Hg4Te3S (P-43m)

Hg4Te3S was built from HgSe (F-43m) by replacing Se by Te, then replacing 25% of the Te by S in an ordered pattern.

The geometry is from PBEsol (VASP, 450 eV cutoff) under symmetry constraints. Values from the machine-learned potential PET-OMat-S+D3(BJ) follow a separate relaxation.

Computing times, on virtual CPUs of a shared server
Method | k-points | One run
PBEsol (VASP) | 4×4×4 | 70 s on 1 CPU
SCAN (VASP) | 4×4×4 | 3.5 min on 1 CPU
PET-OMat-S+D3(BJ) | n/a | under 1 s on 1 CPU
One run is the wall time to compute the 8-atom cell from scratch, at fixed geometry with those k-points, plus any analysis of its bands, orbitals and charges, which differs between methods.

The formation energy's elemental references include the S8 molecule.

Cubic, P-43m (No. 215), with a = 6.363 Å
S 1a (0, 0, 0)
Te 3c (0, 1/2, 1/2)
Hg 4e (0.236, 0.236, 0.236)

Hg has 1 S at 2.60 and 3 Te at 2.81 Å.

Method | Formation energy (eV/atom) | Volume per atom (Å³) | Bulk modulus (GPa)
PBEsol | −0.131 | 32.20 | 45
PET-OMat-S+D3(BJ) | −0.099 | 32.74 | n/a

It has no band gap in PBEsol.

At 0 K, PBEsol finds no imaginary vibration at the zone centre, though PET-OMat-S+D3(BJ) finds a vibration that is very soft or unstable. Its PBEsol energy of mixing from HgTe and HgS in the F-43m structure is +22 meV/atom.